Relaxed structures: BaFe2P2I2

A uniaxial stress strained BaFe2P2I2 along [100]. Positive strain is tensile. Indices refer to the conventional cell of the ordered crystal (Immm). The atoms and the rest of the lattice relaxed, so that the only stress is the imposed one.

BaFe2P2I2 (Immm), spin-polarized, unstable to distortion according to a learned potential, relaxed in PBEsol (VASP):
{"group": "Immm", "cell": {"a": 5.091, "b": 7.093, "c": 9.997}, "sites": [["Ba", "2a", 0, 0, 0], ["Fe", "4f", 0.2457, 0.5, 0], ["I", "4j", 0, 0.5, 0.2256], ["P", "4h", 0, 0.2316, 0.5]]}

BaFe2P2I2 (Immm), -0.5% uniaxial strain along [100], spin-polarized, relaxed in PBEsol (VASP):
{"group": "Immm", "cell": {"a": 5.065, "b": 7.116, "c": 10.005}, "sites": [["Ba", "2a", 0, 0, 0], ["Fe", "4f", 0.2448, 0.5, 0], ["I", "4j", 0, 0.5, 0.2262], ["P", "4h", 0, 0.231, 0.5]]}

BaFe2P2I2 (Immm), +0.5% uniaxial strain along [100], spin-polarized, relaxed in PBEsol (VASP):
{"group": "Immm", "cell": {"a": 5.116, "b": 7.07, "c": 9.986}, "sites": [["Ba", "2a", 0, 0, 0], ["Fe", "4f", 0.2468, 0.5, 0], ["I", "4j", 0, 0.5, 0.225], ["P", "4h", 0, 0.2322, 0.5]]}

BaFe2P2I2 (Immm), +1% uniaxial strain along [100], spin-polarized, relaxed in PBEsol (VASP):
{"group": "Immm", "cell": {"a": 5.142, "b": 7.047, "c": 9.977}, "sites": [["Ba", "2a", 0, 0, 0], ["Fe", "4f", 0.2479, 0.5, 0], ["I", "4j", 0, 0.5, 0.2244], ["P", "4h", 0, 0.2329, 0.5]]}

BaFe2P2I2 (Immm), +1% uniaxial strain along [100], other dimensions held, spin-polarized, relaxed in PBEsol (VASP):
{"group": "Immm", "cell": {"a": 5.142, "b": 7.093, "c": 9.997}, "sites": [["Ba", "2a", 0, 0, 0], ["Fe", "4f", 0.248, 0.5, 0], ["I", "4j", 0, 0.5, 0.2242], ["P", "4h", 0, 0.2317, 0.5]]}
